Crystal record: TaV2Mn (Immm)

TaV2Mn was derived from HfNb2Mn (Immm) by replacing Hf by Ta, then replacing Nb by V.

How was it computed?
Our DFT code relaxed the cell in r2SCAN, with our DFT code's soft PAW datasets, plane waves to 500 eV, Gaussian smearing of 0.1 eV. A copy was also relaxed with the hybrid HSE06 (our DFT code) and PBEsol (our DFT code).

Computing times, on virtual CPUs of a shared Intel Xeon server
Method | k-points | One run
r2SCAN (our DFT code) | 12×12×12 | 84 s on 1 CPU
PBEsol (our DFT code) | 12×12×12 | 65 s on 1 CPU
r2SCAN+rVV10 (our DFT code) | 12×12×12 | 60 s on 1 CPU
TM (VASP) | 12×12×12 | not given
HSE06 (our DFT code) | 10×10×10 | 42 s on 6 CPUs
HISS (our DFT code) | 10×10×10 | 52 s on 6 CPUs
RPA@r2SCAN (VASP) | n/a | not given
One run is the wall time to compute the 4-atom cell from scratch, at fixed geometry with those k-points, plus any analysis of its bands, orbitals and charges, which differs between methods. The RPA's time for a cell covers about twenty starts of its program, on the primitive cell and several k-meshes, which count as one run.

The properties listed below are for a state with no moment on Mn. The formation energy's elemental references include antiferromagnetic fcc Mn. HSE06 tends to make a metal's bands too wide and its moments too large, so a GGA is often nearer to measurement. The density of states is a broadened average over interpolated bands, and can be 20% or more from the value at the Fermi level itself.

Where are the atoms?
The crystal is orthorhombic (Immm). Its primitive cell in extended XYZ format, in Å:
4
Lattice="-3.0001 0 0 0 4.1705 0 1.5 -2.0853 -4.3815" pbc="T T T"
Mn -1.5 2.085 0
V 0 2.085 -2.076
V -1.5 0 -2.306
Ta 0 0 0

What is known of its stability?
At 0 K, r2SCAN finds no imaginary vibration at the zone centre. The RPA's numerical error is about 5 meV per atom in a crystal with a clear gap and 15 in one without, or at times three times that, so it doesn't resolve smaller differences. Its formation energies count from magnetic elements whose own energies can be 0.1 to 0.2 eV per atom off. In RPA@r2SCAN (VASP), at the r2SCAN geometry, this crystal's formation energy from the elements is −0.134 eV/atom.

What does the calculation predict?
Formation energy (eV/atom): r2SCAN gives −0.067, HSE06 gives 0.186, PBEsol gives −0.144
Volume per atom (Å³): r2SCAN gives 13.71, HSE06 gives 13.61, PBEsol gives 13.42
Bulk modulus (GPa): HSE06 gives 230, PBEsol gives 227
Density of states at E_F (states/eV per atom): r2SCAN gives 0.65, HSE06 gives 0.44, PBEsol gives 0.72
Shear modulus (GPa): HSE06 gives 103, PBEsol gives 80
Debye temperature from elasticity (K): HSE06 gives 440, PBEsol gives 389

It has no band gap in r2SCAN. It has none in HSE06 or HISS either.